Crystal record: YInAlAs3 (I4mm)

YInAlAs3 was modelled from YScAlN3 (I4mm; itself made from ScN by substitution) by replacing Sc by In, then replacing N by As.

How was it computed?
Structure relaxed by PBEsol in the program VASP. Relaxed separately: the machine-learned potential PET-OMAD-S.

Computing times, on virtual CPUs of a shared server
Method | k-points | One run
PBEsol (VASP) | 11×11×11 | 4 min on 8 CPUs
PET-OMAD-S | n/a | under 1 s on 1 CPU
One run is the wall time to compute the 6-atom cell from scratch, at fixed geometry with those k-points, plus any analysis of its bands, orbitals and charges, which differs between methods.

A machine-learned potential finds that this structure, once disturbed, distorts and gains at least 29 meV per atom. The density of states is a broadened average over interpolated bands, and can be 20% or more from the value at the Fermi level itself.

Where are the atoms?
data_YInAlAs3
_symmetry_space_group_name_H-M 'I4mm'
_symmetry_Int_Tables_number 107
_cell_length_a 3.951
_cell_length_b 3.951
_cell_length_c 16.755
_cell_angle_alpha 90
_cell_angle_beta 90
_cell_angle_gamma 90
loop_
_atom_site_label
_atom_site_fract_x
_atom_site_fract_y
_atom_site_fract_z
As1 0 0 0.8447
As2 0 0 0.1547
As3 0 0 0.4975
Al1 0 0 0.9984
In1 0 0 0.3314
Y1 0 0 0.6733

What does the calculation predict?
Method | Formation energy (eV/atom) | Volume per atom (Å³) | Density of states at E_F (states/eV per atom)
PBEsol | −0.513 | 21.79 | 0.42
PET-OMAD-S | −0.510 | 21.81 | n/a

It has no band gap in PBEsol, and the states at the Fermi level are mainly As p.

What is known of its stability?
At 0 K, PET-OMAD-S finds it unstable, with imaginary vibration at the zone centre (down to 70i cm⁻¹).